Relaxed structures: Mg3SiGe2N6

The Si and Ge atoms of Mg3SiGe2N6 were arranged in different patterns on the sites that they share. All patterns used one cell of 24 atoms with 6 of these sites, and the atoms and the lattice relaxed.

Mg3SiGe2N6 (P31m), P31m order with 67% unlike pairs, relaxed in PBEsol (VASP):
{"group": "P31m", "cell": {"a": 5.486, "c": 5.332}, "sites": [["Ge", "2b", "1/3", "2/3", 0.4706], ["Mg", "3c", 0, 0.3265, 0.0105], ["N", "1a", 0, 0, 0.1667], ["N", "2b", "1/3", "2/3", 0.1415], ["N", "3c", 0, 0.3162, 0.6073], ["Si", "1a", 0, 0, 0.4759]]}

Mg3SiGe2N6 (P31m), P31m order with 33% unlike pairs, relaxed in PBEsol (VASP):
{"group": "P31m", "cell": {"a": 5.487, "c": 10.67}, "sites": [["Ge", "1a", 0, 0, 0.2573], ["Ge", "1a", 0, 0, 0.7557], ["Ge", "2b", "1/3", "2/3", 0.7552], ["Mg", "3c", 0, 0.6611, 0.4832], ["Mg", "3c", 0, 0.6649, 0.9894], ["N", "1a", 0, 0, 0.4211], ["N", "1a", 0, 0, 0.9208], ["N", "2b", "1/3", "2/3", 0.4095], ["N", "2b", "1/3", "2/3", 0.9194], ["N", "3c", 0, 0.6474, 0.1914], ["N", "3c", 0, 0.6664, 0.6845], ["Si", "2b", "1/3", "2/3", 0.2548]]}
